Relaxed structures: CdMn2SiO6

In CdMn2SiO6, every Si atom was replaced by Ge or Sn. Each began in the structure of CdMn2SiO6, and the atoms and the lattice relaxed within its symmetry.

CdMn2GeO6 (P-3m1), held on the lattice of CdMn2SiO6, spin-polarized, relaxed in PBEsol (Quantum ESPRESSO):
{"group": "P-3m1", "cell": {"a": 3.442, "c": 10.56}, "sites": [["Cd", "1a", 0, 0, 0], ["Ge", "1b", 0, 0, 0.5], ["Mn", "2d", "1/3", "2/3", 0.7329], ["O", "2c", 0, 0, 0.2957], ["O", "2d", "1/3", "2/3", 0.5565], ["O", "2d", "1/3", "2/3", 0.8991]]}
